Magnetic moments of KGeVO4 (Pna21)

The starting structure is that of RbAlSiO4 (Pna21), with Al replaced by V, Rb replaced by K, and Si replaced by Ge.

VASP relaxed the atoms and the lattice in PBE+U, with PBE PAW potentials (O, K_sv, V_pv, Ge_d), a 520 eV cutoff, Gaussian smearing of 0.05 eV, U = 3.25 eV on V d and 3×3×4 k-points along the computed cell's own vectors. r2SCAN was run once at that geometry, with no U, from the same starting spins. The spins are collinear and spin–orbit coupling is left out, so no moment has an orbital part. An atom's moment is the part within a sphere round it, so the atoms' moments needn't add up to the cell's. In a test, such moments on V to Ni lay typically 0.2 to 0.4 μB from measured ordered moments. In a test, a search of spin orders like the one below ended with antiparallel spins for three in four known antiferromagnets, and with parallel ones for seven in eight ferromagnets.

Computing times, on virtual CPUs of a shared Intel Xeon server
Method | k-points | Work | Runs | Total CPU time
PBE+U (VASP) | 3×3×4 | 1 cell of 28 atoms, relaxed | 5 | 3.8 h
r2SCAN (VASP) | 3×3×4 | 1 cell of 28 atoms, fixed geometry | 1 | 90 min
A total includes any relaxation, mostly from another method's geometry, and further runs for band edges, spin states, other properties or references, whose cells and meshes can differ.

A machine-learned potential finds that the relaxed structure, once disturbed, distorts and gains about 28 meV per atom or more. The PBE+U formation energy is against the pure elements, each relaxed by the same method but with no U on V. It includes the fitted corrections of Wang et al. (2021) that the Materials Project uses: −0.687 eV for each O and −1.700 eV for each V. In a test on known compounds, such values lay typically 0.05 eV per atom from measured enthalpies, and over 0.18 in one case of ten. It doesn't show whether the crystal is stable against other compounds.

Property | Method and value
Net spin moment of the 28-atom cell | PBE+U gives 8.00 μB, r2SCAN gives 8.00 μB
Formation energy | PBE+U gives −2.248 eV/atom
Volume | PBE+U gives 16.86 Å³ per atom

In PBE+U the state given has parallel spins, and a gap at the computed k-points. Its spins started with sizes of 3 μB on V. The crystal was first relaxed from a start with parallel spins, and two other patterns of signs were then tried at that geometry. The first state is the one given. The nearest other had antiparallel spins that cancel, and lay within 1 meV per atom of V of it, above or below. So small a difference leaves the true order open. The relaxation kept the symmetry of the atoms and their starting spins. Any distortions of under 0.02 Å were then averaged out.

The crystal is orthorhombic, Pna21 (No. 33), with a = 8.677 Å, b = 9.487 Å, c = 5.736 Å. These and the sites are of the conventional cell, and the computed one has 28 atoms.

Element | Site | Position | Spin moment in PBE+U (μB) | Spin moment in r2SCAN (μB)
O | 4a | 0.2482, 0.2402, 0.1448 | 0.00 | 0.01
O | 4a | 0.2165, 0.4445, 0.7103 | 0.00 | 0.01
O | 4a | 0.2018, 0.5533, 0.2348 | −0.01 | 0.00
O | 4a | 0.0137, 0.0474, 0.9477 | 0.00 | 0.00
K | 4a | 0.0005, 0.2866, 0.4943 | 0.00 | 0.00
V | 4a | 0.3021, 0.4231, 0.0216 | 1.88 | 1.82
Ge | 4a | 0.2108, 0.0739, 0.0144 | 0.02 | 0.03